Computed properties of Ga2SiSe (I-42d)

This crystal was modelled from Ga2GeSe (I-42d) by replacing Ge by Si.

Structure relaxed by r2SCAN in the program VASP. Also run on that structure: G0W0@r2SCAN (VASP). Relaxed separately: PBEsol (GPAW) and the machine-learned potential MACE-MPA-0.

Computing times, on virtual CPUs of a shared Intel Xeon server
Method | k-points | One run
r2SCAN (VASP) | 6×6×6 | not given
r2SCAN (GPAW) | 6×6×6 | 2.4 min on 2 CPUs
PBEsol (GPAW) | 6×6×6 | 47 s on 2 CPUs
r2SCAN+D3(BJ) (GPAW) | 6×6×6 | 2.6 min on 2 CPUs
HSE06 (VASP) | 3×3×3 | not given
G0W0@r2SCAN (VASP) | 4×4×4 | not given
evGW0@PBEsol (VASP) | 3×3×3 | not given
MACE-MPA-0 | n/a | under 1 s on 1 CPU
One run is the wall time to compute the 8-atom cell from scratch, at fixed geometry with those k-points, plus any analysis of its bands, orbitals and charges, which differs between methods. Semilocal runs correct the energies, forces and stresses of HSE06 (VASP) for a coarse k-mesh, and a single run's time leaves them out.

The G0W0@r2SCAN gap is rough, as its basis and k-mesh aren't fully converged.

The crystal is tetragonal, I-42d (No. 122), with a = 5.680 Å, c = 11.485 Å. Its sites are Ga 8d (1/4, 0.277, 0.3750); Si 4a (0, 0, 0); Se 4b (0, 0, 1/2). Ga has 2 Se at 2.56 and 2 Si at 2.38 Å.

Property | Method and value
Band gap (eV) | r2SCAN gives 1.38, G0W0@r2SCAN gives 1.86, PBEsol gives 0.92
Formation energy (eV/atom) | r2SCAN gives −0.308, PBEsol gives −0.215, MACE-MPA-0 gives −0.210
Volume per atom (Å³) | r2SCAN gives 23.16, PBEsol gives 23.32, MACE-MPA-0 gives 23.59
Bulk modulus (GPa) | r2SCAN gives 64, PBEsol gives 63, MACE-MPA-0 gives 54
Harmonic-mean electron mass (m_e) | PBEsol gives 0.066
Harmonic-mean hole mass (m_e) | PBEsol gives 0.17
Shear modulus (GPa) | r2SCAN gives 38, PBEsol gives 33, MACE-MPA-0 gives 23

In r2SCAN the gap is indirect; the valence edge is mainly Se p and Si p; the conduction edge is mainly Ga s and Ga p. The self-consistent evGW0@PBEsol in the program VASP gives a band gap of 1.73 eV. The hybrid HSE06 in the program VASP disagrees on the harmonic-mean electron mass, giving 0.192 m_e.

At 0 K, PBEsol finds no imaginary vibration at the zone centre.